Relaxed structures: AgInCr4Se8

Biaxial strain was applied to AgInCr4Se8 in the (111) plane. Positive strain is tensile. The atoms and the rest of the lattice relaxed, so that the only stress is the imposed one.

AgInCr4Se8 (F-43m), spin-polarized, relaxed in PBEsol:
{"group": "F-43m", "cell": {"a": 10.64}, "sites": [["Ag", "4c", 0.25, 0.25, 0.25], ["Cr", "16e", 0.1211, 0.1211, 0.6211], ["In", "4a", 0, 0, 0], ["Se", "16e", 0.1112, 0.1112, 0.3888], ["Se", "16e", 0.1407, 0.1407, 0.8593]]}

AgInCr4Se8 (F-43m), -0.75% biaxial strain in the (111) plane, spin-polarized, relaxed in PBEsol:
{"group": "R3m", "cell": {"a": 7.467, "c": 18.558}, "sites": [["Ag", "3a", 0, 0, 0.2516], ["Cr", "3a", 0, 0, 0.621], ["Cr", "9b", 0.0103, 0.5051, 0.1263], ["In", "3a", 0, 0, 0.9989], ["Se", "3a", 0, 0, 0.3889], ["Se", "3a", 0, 0, 0.8593], ["Se", "9b", 0.0417, 0.5208, 0.38], ["Se", "9b", 0.1847, 0.3695, 0.2038]]}

AgInCr4Se8 (F-43m), -1.5% biaxial strain in the (111) plane, spin-polarized, relaxed in PBEsol:
{"group": "R3m", "cell": {"a": 7.411, "c": 18.69}, "sites": [["Ag", "3a", 0, 0, 0.7467], ["Cr", "3a", 0, 0, 0.379], ["Cr", "9b", 0.1717, 0.3434, 0.207], ["In", "3a", 0, 0, 0.0023], ["Se", "3a", 0, 0, 0.1408], ["Se", "3a", 0, 0, 0.611], ["Se", "9b", 0.0354, 0.5177, 0.1296], ["Se", "9b", 0.1875, 0.3749, 0.9535]]}

AgInCr4Se8 (F-43m), -2.25% biaxial strain in the (111) plane, spin-polarized, relaxed in PBEsol:
{"group": "R3m", "cell": {"a": 7.354, "c": 18.823}, "sites": [["Ag", "3a", 0, 0, 0.2549], ["Cr", "3a", 0, 0, 0.6209], ["Cr", "9b", 0.0098, 0.5049, 0.1263], ["In", "3a", 0, 0, 0.9965], ["Se", "3a", 0, 0, 0.3892], ["Se", "3a", 0, 0, 0.8591], ["Se", "9b", 0.0415, 0.5207, 0.3797], ["Se", "9b", 0.184, 0.368, 0.2038]]}

AgInCr4Se8 (F-43m), -2.25% biaxial strain in the (111) plane, other dimensions held, spin-polarized, relaxed in PBEsol:
{"group": "R3m", "cell": {"a": 7.354, "c": 18.429}, "sites": [["Ag", "3a", 0, 0, 0.2527], ["Cr", "3a", 0, 0, 0.6212], ["Cr", "9b", 0.0097, 0.5049, 0.1263], ["In", "3a", 0, 0, 0.998], ["Se", "3a", 0, 0, 0.3885], ["Se", "3a", 0, 0, 0.8594], ["Se", "9b", 0.041, 0.5205, 0.3799], ["Se", "9b", 0.1839, 0.3677, 0.2039]]}
